Orthorhombic DyFe6Sn6 from first principles

The starting structure is Materials Project mp-1194528.

VASP relaxed the atoms and the lattice in PBE, with PBE PAW potentials (Fe_pv, Sn_d, Dy_3), a 520 eV cutoff, Gaussian smearing of 0.1 eV and 3×3×5 k-points along the computed cell's own vectors. The spins are collinear and spin–orbit coupling is left out, so no moment has an orbital part. An atom's moment is the part within a sphere round it, so the atoms' moments needn't add up to the cell's. In a test, such moments on V to Ni lay typically 0.2 to 0.4 μB from measured ordered moments. In a test, a search of spin orders like the one below ended with antiparallel spins for three in four known antiferromagnets, and with parallel ones for seven in eight ferromagnets.

Computing times, on virtual CPUs of a shared Intel Xeon server
Method | k-points | Work | Runs | Total CPU time
PBE (VASP) | 3×3×5 | 1 cell of 26 atoms, relaxed | 4 | 6.4 h
A total includes any relaxation, mostly from another method's geometry, and further runs for band edges, spin states, other properties or references, whose cells and meshes can differ.

The 4f electrons of Dy are frozen in the core, as in Dy³⁺, so no computed moment includes theirs. By Hund's rules the free ion has 10 μB, from spin and orbit together, and a crystal's field can lower that. The PBE formation energy is against the pure elements, each relaxed by the same method, and has no fitted corrections. In a test on known compounds, such values lay typically 0.05 eV per atom from measured enthalpies, and over 0.18 in one case of ten. It doesn't show whether the crystal is stable against other compounds.

The crystal is orthorhombic (Cmcm). Its 26-atom cell in POSCAR format:
DyFe6Sn6
1.0
4.487 -9.3614 0
4.487 9.3614 0
0 0 5.4202
Fe Sn Dy
12 12 2
Direct
0.5 0 0
0 0.5 0
0.5 0 0.5
0 0.5 0.5
0.7538 0.7538 0
0.7538 0.7538 0.5
0.2462 0.2462 0
0.2462 0.2462 0.5
0.6281 0.8779 0.25
0.8779 0.6281 0.75
0.3719 0.1221 0.75
0.1221 0.3719 0.25
0.539 0.7878 0.75
0.7878 0.539 0.25
0.461 0.2122 0.25
0.2122 0.461 0.75
0.958 0.042 0.25
0.042 0.958 0.75
0.4596 0.5404 0.25
0.5404 0.4596 0.75
0.7894 0.2106 0.25
0.2106 0.7894 0.75
0.295 0.705 0.25
0.705 0.295 0.75
0.8723 0.1277 0.75
0.1277 0.8723 0.25

Spin moments in μB, without the 4f electrons of Dy, in the same order of atoms:
PBE: 2.32 2.32 2.32 2.32 2.29 2.29 2.29 2.29 2.30 2.30 2.30 2.30 −0.09 −0.09 −0.09 −0.09 −0.08 −0.08 −0.07 −0.07 −0.07 −0.07 −0.07 −0.07 −0.13 −0.13

Net spin moment of the 26-atom cell, without the 4f electrons of Dy: PBE gives 25.94 μB
Formation energy: PBE gives −0.107 eV/atom
Volume: PBE gives 17.51 Å³ per atom

In PBE the state given has parallel spins, and no gap or one of under 0.1 eV. Its spins started with sizes of 3 μB on Fe. The crystal was first relaxed from a start with parallel spins, and two other patterns of signs were then tried at that geometry. The first state is the one given. The nearest other had antiparallel spins that don't cancel, with a net moment of 21.27 μB for this cell, and lay 40 meV per atom of Fe above it. An order that wasn't tried may lie lower. The relaxation kept the symmetry of the atoms and their starting spins. Any distortions of under 0.02 Å were then averaged out.

The measured ordered moment of Fe is 2.6 μB at 4 K (Cadogan et al., 2006; it includes the orbital moment). The measured ordered moment of Dy is 5.2 μB at 4 K (Cadogan et al., 2006; it includes the orbital moment).